Relaxed structures: GaSi2HS

In GaSi2HS, every Ga atom was replaced by Al or In. Each began in the structure of GaSi2HS, and the atoms and the lattice relaxed within its symmetry.

GaSi2HS (P3m1), relaxed in rev-vdW-DF2 (Quantum ESPRESSO):
{"group": "P3m1", "cell": {"a": 3.777, "c": 7.845}, "sites": [["Ga", "1a", 0, 0, 0.9796], ["H", "1b", "1/3", "2/3", 0.5782], ["S", "1c", "2/3", "1/3", 0.8503], ["Si", "1a", 0, 0, 0.2853], ["Si", "1b", "1/3", "2/3", 0.3865]]}

GaSi2HS (P3m1), relaxed in LDA (SIESTA):
{"group": "P3m1", "cell": {"a": 3.738, "c": 7.663}, "sites": [["Ga", "1a", 0, 0, 0.9752], ["H", "1b", "1/3", "2/3", 0.588], ["S", "1c", "2/3", "1/3", 0.8422], ["Si", "1a", 0, 0, 0.2854], ["Si", "1b", "1/3", "2/3", 0.3892]]}

AlSi2HS (P3m1), relaxed in rev-vdW-DF2 (Quantum ESPRESSO):
{"group": "P3m1", "cell": {"a": 3.765, "c": 7.917}, "sites": [["Al", "1a", 0, 0, 0.9762], ["H", "1b", "1/3", "2/3", 0.5774], ["S", "1c", "2/3", "1/3", 0.8547], ["Si", "1a", 0, 0, 0.2845], ["Si", "1b", "1/3", "2/3", 0.3872]]}

InSi2HS (P3m1), relaxed in rev-vdW-DF2 (Quantum ESPRESSO):
{"group": "P3m1", "cell": {"a": 3.886, "c": 8.041}, "sites": [["H", "1b", "1/3", "2/3", 0.5798], ["In", "1a", 0, 0, 0.9781], ["S", "1c", "2/3", "1/3", 0.8292], ["Si", "1a", 0, 0, 0.3001], ["Si", "1b", "1/3", "2/3", 0.3928]]}

InSi2HS (P3m1), relaxed in LDA (SIESTA):
{"group": "P3m1", "cell": {"a": 3.851, "c": 7.799}, "sites": [["H", "1b", "1/3", "2/3", 0.5911], ["In", "1a", 0, 0, 0.973], ["S", "1c", "2/3", "1/3", 0.8195], ["Si", "1a", 0, 0, 0.3007], ["Si", "1b", "1/3", "2/3", 0.3957]]}

AlSi2HS (P3m1), held on the lattice of GaSi2HS, relaxed in r2SCAN+rVV10 (VASP):
{"group": "P3m1", "cell": {"a": 3.746, "c": 7.896}, "sites": [["Al", "1a", 0, 0, 0.9769], ["H", "1b", "1/3", "2/3", 0.5746], ["S", "1c", "2/3", "1/3", 0.8589], ["Si", "1a", 0, 0, 0.2839], ["Si", "1b", "1/3", "2/3", 0.3857]]}

AlSi2HS (P3m1), held on the lattice of GaSi2HS, relaxed in rev-vdW-DF2 (Quantum ESPRESSO):
{"group": "P3m1", "cell": {"a": 3.777, "c": 7.844}, "sites": [["Al", "1a", 0, 0, 0.9743], ["H", "1b", "1/3", "2/3", 0.5798], ["S", "1c", "2/3", "1/3", 0.8526], ["Si", "1a", 0, 0, 0.2853], ["Si", "1b", "1/3", "2/3", 0.3879]]}
